Relaxed structures: Ni6Ga8Al

Films of Ni6Ga8Al were cut with (0001) or (10-11) faces. Each has the bulk's composition, and bare surfaces. Indices refer to the conventional cell of the ordered crystal (R-3). On the hexagonal axes of the simpler crystal in which Al and Ga aren't told apart, (0001) is of the type {0001}. The in-plane lattice was held at the bulk's, and all atoms relaxed.

Ni6Ga8Al (R-3), relaxed in PBEsol:
{"group": "R-3", "cell": {"a": 6.952, "c": 14.492}, "sites": [["Al", "3a", 0, 0, 0], ["Ga", "6c", 0, 0, 0.3328], ["Ga", "18f", 0.0016, 0.3301, 0.1196], ["Ni", "18f", 0, 0.334, 0.9528]]}

The (0001) surface of Ni6Ga8Al (R-3), 9.7 Å film, relaxed in r2SCAN:
30
Lattice="6.9655 0 0 -3.4827 6.0323 0 0 0 21.2978" pbc="T T F"
Ga -1.149 2.044 6.582
Ga 2.287 4.016 6.582
Ga -1.138 6.005 6.582
Ni 4.652 0.01 7.49
Ni 1.165 1.999 7.49
Ni 4.631 4.024 7.49
Ga 0 0 8.119
Ga 3.483 2.011 8.128
Al 0 4.022 8.119
Ni 2.314 0.007 8.987
Ni 5.802 2.001 8.987
Ni 2.332 4.024 8.987
Ga 1.139 2.037 9.917
Ga -2.288 4.027 9.917
Ga 1.149 6 9.917
Ga 2.334 0.032 11.381
Ga 5.771 2.005 11.381
Ga 2.343 3.995 11.381
Ni 1.151 2.008 12.311
Ni -2.319 4.032 12.311
Ni 1.168 6.025 12.311
Ga 0 0 13.179
Al 3.483 2.011 13.179
Ga 0 4.022 13.17
Ni -1.149 2.009 13.808
Ni 2.318 4.033 13.808
Ni -1.169 6.023 13.808
Ga 4.621 0.027 14.716
Ga 1.196 2.017 14.716
Ga 4.631 3.988 14.716

The (0001) surface of Ni6Ga8Al (R-3), 9.7 Å film, relaxed in PBEsol:
30
Lattice="6.9524 0 0 -3.4762 6.0209 0 0 0 21.2978" pbc="T T F"
Ga -1.146 2.04 6.58
Ga 2.283 4.009 6.58
Ga -1.137 5.994 6.58
Ni 4.643 0.011 7.493
Ni 1.164 1.995 7.493
Ni 4.622 4.016 7.493
Ga 0 0 8.142
Al 0 4.014 8.141
Ga 3.476 2.007 8.151
Ni 2.31 0.008 8.988
Ni 5.79 1.997 8.988
Ni 2.328 4.016 8.988
Ga 1.138 2.032 9.919
Ga -2.286 4.02 9.919
Ga 1.148 5.991 9.919
Ga 2.328 0.03 11.379
Ga 5.762 2.001 11.379
Ga 2.338 3.989 11.379
Ni 1.148 2.005 12.31
Ni -2.314 4.024 12.31
Ni 1.166 6.013 12.31
Ga 0 4.014 13.147
Ga 0 0 13.156
Al 3.476 2.007 13.157
Ni -1.145 2.005 13.805
Ni 2.312 4.026 13.805
Ni -1.167 6.01 13.805
Ga 4.613 0.027 14.718
Ga 1.193 2.012 14.718
Ga 4.622 3.981 14.718

The (10-11) surface of Ni6Ga8Al (R-3), 11.1 Å film, relaxed in r2SCAN:
30
Lattice="6.2923 0.0002 0 -2.437 5.8012 0 0 0 23.5435" pbc="T T F"
Ga -1.233 3.955 6.686
Ni 0.82 5.026 7.014
Ga 5.159 0.734 7.12
Ni 0.514 2.446 7.47
Ga 2.616 3.706 7.641
Ga 2.334 1.09 8.199
Ni 4.491 2.591 8.69
Al 0.084 4.14 9.084
Ni 1.823 5.784 9.279
Ga 0.059 1.366 9.666
Ga 3.686 4.518 10.098
Ni 1.898 0.118 10.605
Ga 3.694 1.723 10.792
Ni -0.769 3.299 11.15
Ga 1.353 4.694 11.505
Ga 1.084 2.049 12.039
Ni 3.207 3.445 12.394
Ga -1.257 5.021 12.752
Ni 2.976 0.825 12.938
Ga 5.043 2.226 13.446
Ga 2.378 5.378 13.878
Ni 0.614 0.96 14.264
Al 2.353 2.603 14.459
Ni 4.238 4.153 14.853
Ga 0.104 5.654 15.344
Ga -0.178 3.037 15.903
Ni 1.923 4.297 16.073
Ga 6.007 0.209 16.423
Ni 1.617 1.718 16.53
Ga 3.67 2.788 16.857

The (10-11) surface of Ni6Ga8Al (R-3), 11.1 Å film, relaxed in PBEsol:
30
Lattice="6.2806 0 0 -2.4327 5.7904 0 0 0 23.5435" pbc="T T F"
Ga -1.237 3.99 6.71
Ni 0.833 5.007 7.032
Ga 5.188 0.699 7.127
Ni 0.508 2.443 7.476
Ga 2.613 3.674 7.646
Ga 2.316 1.069 8.196
Ni 4.488 2.572 8.685
Al 0.1 4.118 9.102
Ni 1.82 5.775 9.285
Ga 0.058 1.357 9.677
Ga 3.681 4.503 10.09
Ni 1.896 0.111 10.608
Ga 3.681 1.723 10.788
Ni -0.772 3.292 11.157
Ga 1.355 4.689 11.51
Ga 1.077 2.042 12.034
Ni 3.205 3.439 12.387
Ga -1.249 5.008 12.756
Ni 2.969 0.829 12.935
Ga 5.033 2.228 13.454
Ga 2.375 5.374 13.866
Ni 0.612 0.956 14.258
Al 2.333 2.613 14.441
Ni 4.226 4.159 14.859
Ga 0.116 5.662 15.348
Ga -0.181 3.057 15.897
Ni 1.925 4.288 16.068
Ga 5.958 0.242 16.417
Ni 1.6 1.724 16.512
Ga 3.67 2.741 16.833
